Ru3AgCu4 (P2/m)

Ru3AgCu4 was derived from Co3AgCu4 (P2/m; itself made from Cu by substitution) by replacing Co by Ru.

VASP relaxed the cell in PBEsol, with PBE PAW potentials (Cu, Ru_pv, Ag), a 500 eV cutoff, Gaussian smearing of 0.1 eV. A copy was also relaxed with the machine-learned potential PET-OMat-S.

Computing times, on virtual CPUs of a shared Intel Xeon server
Method | k-points | One run
PBEsol (VASP) | 7×15×5 | 94 s on 6 CPUs
r2SCAN (VASP) | 7×15×5 | 4.2 min on 8 CPUs
PET-OMat-S | n/a | under 1 s on 1 CPU
One run is the wall time to compute the 8-atom cell from scratch, at fixed geometry with those k-points, plus any analysis of its bands, orbitals and charges, which differs between methods.

The density of states is a broadened average over interpolated bands, and can be 20% or more from the value at the Fermi level itself.

data_Ru3AgCu4
_symmetry_space_group_name_H-M 'P2/m'
_symmetry_Int_Tables_number 10
_cell_length_a 5.38
_cell_length_b 2.611
_cell_length_c 7.36
_cell_angle_alpha 90
_cell_angle_beta 91.07
_cell_angle_gamma 90
loop_
_atom_site_label
_atom_site_fract_x
_atom_site_fract_y
_atom_site_fract_z
Ru1 0.2306 0 0.2596
Ru2 0 0.5 0
Cu1 0.2565 0 0.7357
Cu2 0.5 0.5 0.5
Cu3 0 0.5 0.5
Ag1 0.5 0.5 0

Method | Formation energy (eV/atom) | Volume per atom (Å³) | Bulk modulus (GPa) | Density of states at E_F (states/eV per atom)
PBEsol | 0.334 | 12.92 | n/a | 0.99
PET-OMat-S | 0.317 | 13.45 | 176 | n/a

It has no band gap in PBEsol, and the states at the Fermi level are mainly Ru d.

At 0 K, PET-OMat-S finds no imaginary vibration in a supercell of 64 atoms. In PBEsol it is unstable against its elements.